Relaxed structures: Au2In2BiSb

One point defect at a time was put into Au2In2BiSb: In vacancy (site 1 of 2); In vacancy (site 2 of 2). The perfect cell has 24 atoms. Its lattice was held, and the atoms relaxed.

Au2In2BiSb (P-4m2), relaxed in r2SCAN (VASP):
{"group": "P-4m2", "cell": {"a": 4.815, "c": 6.667}, "sites": [["Au", "2g", 0, 0.5, 0.2727], ["Bi", "1b", 0.5, 0.5, 0], ["In", "1c", 0.5, 0.5, 0.5], ["In", "1d", 0, 0, 0.5], ["Sb", "1a", 0, 0, 0]]}

Au2In2BiSb (P-4m2), relaxed in PBEsol (VASP):
{"group": "P-4m2", "cell": {"a": 4.773, "c": 6.62}, "sites": [["Au", "2g", 0, 0.5, 0.2684], ["Bi", "1b", 0.5, 0.5, 0], ["In", "1c", 0.5, 0.5, 0.5], ["In", "1d", 0, 0, 0.5], ["Sb", "1a", 0, 0, 0]]}

Au2In2BiSb (P-4m2), relaxed in SCAN+rVV10 (VASP):
{"group": "P-4m2", "cell": {"a": 4.747, "c": 6.586}, "sites": [["Au", "2g", 0, 0.5, 0.2733], ["Bi", "1b", 0.5, 0.5, 0], ["In", "1c", 0.5, 0.5, 0.5], ["In", "1d", 0, 0, 0.5], ["Sb", "1a", 0, 0, 0]]}

Au2In2BiSb (P-4m2), relaxed in LDA (SIESTA):
{"group": "P-4m2", "cell": {"a": 4.739, "c": 6.586}, "sites": [["Au", "2g", 0, 0.5, 0.2706], ["Bi", "1b", 0.5, 0.5, 0], ["In", "1c", 0.5, 0.5, 0.5], ["In", "1d", 0, 0, 0.5], ["Sb", "1a", 0, 0, 0]]}

A neutral In vacancy (site 1 of 2) in Au2In2BiSb (P-4m2), 24-atom cell, relaxed in r2SCAN (VASP):
{"group": "I-4m2", "cell": {"a": 9.629, "c": 13.334}, "sites": [["Au", "8i", 0, 0.2421, 0.1146], ["Au", "8i", 0, 0.2571, 0.615], ["Bi", "8h", 0.2499, 0.2501, 0.75], ["In", "2a", 0, 0, 0], ["In", "4f", 0, 0.5, 0.0041], ["In", "8g", 0.242, 0.242, 0.5], ["Sb", "2c", 0, 0.5, 0.25], ["Sb", "2d", 0, 0.5, 0.75], ["Sb", "4e", 0, 0, 0.2691]]}

A neutral In vacancy (site 1 of 2) in Au2In2BiSb (P-4m2), 24-atom cell, relaxed in PBEsol (VASP):
{"group": "I-4m2", "cell": {"a": 9.547, "c": 13.24}, "sites": [["Au", "8i", 0, 0.2434, 0.3668], ["Au", "8i", 0, 0.2574, 0.8666], ["Bi", "8g", 0.2499, 0.2499, 0.5], ["In", "2d", 0, 0.5, 0.75], ["In", "4e", 0, 0, 0.2461], ["In", "8h", 0.2422, 0.2578, 0.25], ["Sb", "2a", 0, 0, 0], ["Sb", "2b", 0, 0, 0.5], ["Sb", "4f", 0, 0.5, 0.0174]]}

A neutral In vacancy (site 1 of 2) in Au2In2BiSb (P-4m2), 24-atom cell, relaxed in SCAN+rVV10 (VASP):
{"group": "I-4m2", "cell": {"a": 9.495, "c": 13.173}, "sites": [["Au", "8i", 0, 0.2429, 0.6147], ["Au", "8i", 0, 0.2571, 0.115], ["Bi", "8h", 0.2497, 0.2503, 0.25], ["In", "2b", 0, 0, 0.5], ["In", "4f", 0, 0.5, 0.5045], ["In", "8g", 0.2417, 0.2417, 0], ["Sb", "2c", 0, 0.5, 0.25], ["Sb", "2d", 0, 0.5, 0.75], ["Sb", "4e", 0, 0, 0.2303]]}

A neutral In vacancy (site 1 of 2) in Au2In2BiSb (P-4m2), 24-atom cell, relaxed in LDA (SIESTA):
{"group": "I-4m2", "cell": {"a": 9.478, "c": 13.171}, "sites": [["Au", "8i", 0, 0.2428, 0.6165], ["Au", "8i", 0, 0.2562, 0.1144], ["Bi", "8h", 0.249, 0.251, 0.25], ["In", "2b", 0, 0, 0.5], ["In", "4f", 0, 0.5, 0.5045], ["In", "8g", 0.2434, 0.2434, 0], ["Sb", "2c", 0, 0.5, 0.25], ["Sb", "2d", 0, 0.5, 0.75], ["Sb", "4e", 0, 0, 0.2317]]}

A neutral In vacancy (site 2 of 2) in Au2In2BiSb (P-4m2), 24-atom cell, relaxed in r2SCAN (VASP):
{"group": "I-4m2", "cell": {"a": 9.629, "c": 13.334}, "sites": [["Au", "8i", 0, 0.2432, 0.6362], ["Au", "8i", 0, 0.257, 0.1349], ["Bi", "2a", 0, 0, 0], ["Bi", "2b", 0, 0, 0.5], ["Bi", "4f", 0, 0.5, 0.5151], ["In", "2c", 0, 0.5, 0.25], ["In", "4e", 0, 0, 0.2457], ["In", "8h", 0.2423, 0.2577, 0.75], ["Sb", "8g", 0.249, 0.249, 0.5]]}

A neutral In vacancy (site 2 of 2) in Au2In2BiSb (P-4m2), 24-atom cell, relaxed in PBEsol (VASP):
{"group": "I-4m2", "cell": {"a": 9.547, "c": 13.24}, "sites": [["Au", "8i", 0, 0.2431, 0.6349], ["Au", "8i", 0, 0.2574, 0.1318], ["Bi", "2a", 0, 0, 0], ["Bi", "2b", 0, 0, 0.5], ["Bi", "4f", 0, 0.5, 0.5159], ["In", "2c", 0, 0.5, 0.25], ["In", "4e", 0, 0, 0.2453], ["In", "8h", 0.2433, 0.2567, 0.75], ["Sb", "8g", 0.2488, 0.2488, 0.5]]}

A neutral In vacancy (site 2 of 2) in Au2In2BiSb (P-4m2), 24-atom cell, relaxed in LDA (SIESTA):
{"group": "I-4m2", "cell": {"a": 9.478, "c": 13.171}, "sites": [["Au", "8i", 0, 0.2431, 0.1371], ["Au", "8i", 0, 0.2576, 0.6321], ["Bi", "2a", 0, 0, 0], ["Bi", "2b", 0, 0, 0.5], ["Bi", "4f", 0, 0.5, 0.0173], ["In", "2d", 0, 0.5, 0.75], ["In", "4e", 0, 0, 0.2556], ["In", "8h", 0.2444, 0.2556, 0.25], ["Sb", "8g", 0.2481, 0.2481, 0]]}
